Relaxed structures: SnGeO4

In SnGeO4, one Sn atom in 4 was replaced by In or Bi. All runs used one cell of 24 atoms, in which the atoms and the lattice relaxed.

In substituting for Sn in SnGeO4 (P-421m), 1 in 4, relaxed in PBEsol (VASP):
24
Lattice="-4.5991 4.5991 0 -4.6375 -4.6375 0 4.6183 0.0192 6.144" pbc="T T T"
O -3.697 -1.398 0.646
O -0.921 1.379 0.646
Ge -6.927 -0.029 0.734
Ge -2.309 -0.01 0.725
O -5.539 1.36 0.68
O -3.678 3.22 0.68
O -3.201 -3.755 2.128
O -6.054 -0.902 2.128
O -1.456 -0.863 2.203
O -3.162 0.843 2.203
Sn -4.628 -2.328 2.257
Sn -4.609 2.29 2.292
O -3.767 -1.468 3.948
Sn -2.309 -0.01 3.876
In 2.309 0.01 3.867
O -0.851 1.449 3.948
O -0.859 -3.159 3.956
O 0.84 -1.46 3.956
Ge -0.01 -2.309 5.387
Ge 0.01 2.309 5.43
O -1.394 -0.925 5.474
O -3.224 0.906 5.474
O 1.364 0.955 5.544
O -1.345 3.663 5.544

Bi substituting for Sn in SnGeO4 (P-421m), 1 in 4, relaxed in PBEsol (VASP):
24
Lattice="-4.6238 4.6238 0 -4.656 -4.656 0 4.6399 0.0161 6.2114" pbc="T T T"
O -3.715 -1.403 0.677
Ge -6.96 -0.024 0.687
O -5.566 1.37 0.68
O -0.925 1.387 0.677
O -3.698 3.238 0.68
Ge -2.32 -0.008 0.778
O -3.215 -3.769 2.116
O -6.081 -0.903 2.116
O -1.461 -0.867 2.245
O -3.179 0.851 2.245
Sn -4.648 -2.336 2.282
Sn -4.632 2.304 2.262
Sn -2.32 -0.008 3.922
Bi 2.32 0.008 3.922
O -0.829 -3.141 3.991
O -3.789 -1.477 3.986
O 0.813 -1.499 3.991
O -0.851 1.461 3.986
Ge -0.008 -2.32 5.509
O -1.398 -0.93 5.514
O -3.242 0.914 5.514
Ge 0.008 2.32 5.496
O 1.37 0.958 5.63
O -1.354 3.682 5.63
